Relaxed structures: NaLiTa2O6

A uniaxial stress strained NaLiTa2O6 along [11-20]. Positive strain is tensile. Indices refer to the conventional cell of the ordered crystal (R3). The atoms and the rest of the lattice relaxed, so that the only stress is the imposed one.

NaLiTa2O6 (R3), -1.5% uniaxial strain along [11-20], relaxed in PBE (VASP):
10
Lattice="2.6539 -1.5579 4.6461 -0.0041 3.1268 4.6522 -2.663 -1.5584 4.6511" pbc="T T T"
Ta 0.006 0.011 0.074
Na 0.008 0.002 3.347
O -1.071 -1.275 6.019
O 1.618 -0.296 6.013
O -0.574 1.578 6.012
Ta -0.012 0.02 7
O 0.398 -1.516 8.368
O -1.507 0.4 8.38
O 1.069 1.122 8.372
Li 0.004 0.002 9.975

NaLiTa2O6 (R3), -3% uniaxial strain along [11-20], relaxed in PBE (VASP):
10
Lattice="2.6106 -1.56 4.6648 -0.0059 3.1362 4.6736 -2.6253 -1.5617 4.6726" pbc="T T T"
Ta 0.01 0.023 0.076
Na 0.017 0.001 3.341
O -1.046 -1.293 6.05
O 1.606 -0.281 6.045
O -0.59 1.583 6.042
Ta -0.022 0.036 7.03
O 0.392 -1.523 8.404
O -1.497 0.39 8.424
O 1.036 1.13 8.41
Li -0.001 0 10.018

NaLiTa2O6 (R3), -4.5% uniaxial strain along [11-20], relaxed in PBE (VASP):
10
Lattice="2.5673 -1.5656 4.6861 -0.007 3.1444 4.6945 -2.5876 -1.569 4.6963" pbc="T T T"
Na 0.026 -0.003 3.333
Ta -2.573 -1.533 4.774
O -1.018 -1.314 6.083
O 1.595 -0.271 6.082
O -0.6 1.585 6.074
Ta -0.033 0.048 7.063
O 0.386 -1.536 8.446
O -1.488 0.375 8.471
O 1.004 1.134 8.453
Li -0.01 -0.008 10.059

NaLiTa2O6 (R3), -4.5% uniaxial strain along [11-20], other dimensions held, relaxed in PBE (VASP):
10
Lattice="2.5775 -1.5582 4.6313 0 3.1165 4.6313 -2.5775 -1.5582 4.6313" pbc="T T T"
Ta 0.009 0.031 0.08
Na 0.027 -0.009 3.3
O -0.989 -1.331 5.988
O 1.627 -0.249 6.004
O -0.604 1.575 5.99
Ta -0.018 0.034 6.972
O 0.416 -1.528 8.322
O -1.48 0.351 8.347
O 1.011 1.131 8.344
Li 0.002 -0.005 9.959
